Tetragonal TaTi2Mo13 from first principles

This crystal was modelled from Nb3Mo13 (Pm-3m) by replacing 33.3% of the Nb by Ta in an ordered pattern, then replacing Nb by Ti.

Our DFT code relaxed the cell in r2SCAN, with our DFT code's soft PAW datasets, plane waves to 500 eV, Gaussian smearing of 0.1 eV. A copy was also relaxed with the hybrid HSE06 (our DFT code) and PBEsol (our DFT code).

Computing times, on virtual CPUs of a shared Intel Xeon server
Method | k-points | One run
r2SCAN (our DFT code) | 5×5×5 | 2.2 min on 1 CPU
PBEsol (our DFT code) | 5×5×5 | 1.8 min on 1 CPU
OFR2 (VASP) | 5×5×5 | not given
r2SCAN+SOC (our DFT code) | 5×5×5 | 2.8 min on 2 CPUs
HSE06 (our DFT code) | 5×5×5 | 1.8 min on 8 CPUs
One run is the wall time to compute the 16-atom cell from scratch, at fixed geometry with those k-points, plus any analysis of its bands, orbitals and charges, which differs between methods.

HSE06 tends to make a metal's bands too wide and its moments too large, so a GGA is often nearer to measurement. The density of states is a broadened average over interpolated bands, and can be 20% or more from the value at the Fermi level itself.

The crystal is tetragonal (P4/mmm). Its primitive cell in extended XYZ format, in Å:
16
Lattice="6.3127 0 0 0 6.3153 0 0 0 6.3153" pbc="T T T"
Ta 0 3.158 3.158
Ti 3.156 0 3.158
Ti 3.156 3.158 0
Mo 0 0 0
Mo 3.156 3.158 3.158
Mo 3.156 0 0
Mo 0 3.158 0
Mo 0 0 3.158
Mo 1.576 1.569 1.569
Mo 4.736 4.746 4.746
Mo 4.736 1.569 1.569
Mo 1.576 4.746 4.746
Mo 4.736 4.746 1.569
Mo 1.576 1.569 4.746
Mo 1.576 4.746 1.569
Mo 4.736 1.569 4.746

Formation energy (eV/atom): r2SCAN gives −0.110, HSE06 gives −0.099, PBEsol gives −0.115
Volume per atom (Å³): r2SCAN gives 15.74, HSE06 gives 15.51, PBEsol gives 15.42
Bulk modulus (GPa): PBEsol gives 253
Density of states within 0.4 eV of E_F (states/eV per atom): r2SCAN gives 0.56, HSE06 gives 0.46, PBEsol gives 0.59
Shear modulus (GPa): PBEsol gives 101

It has no band gap in r2SCAN, and the states at the Fermi level are mainly Mo d. It has none in HSE06 either. The machine-learned potential PET-MAD-S 1.6 disagrees on the bulk modulus, giving 175 GPa.

At 0 K, PBEsol finds no imaginary vibration at the zone centre.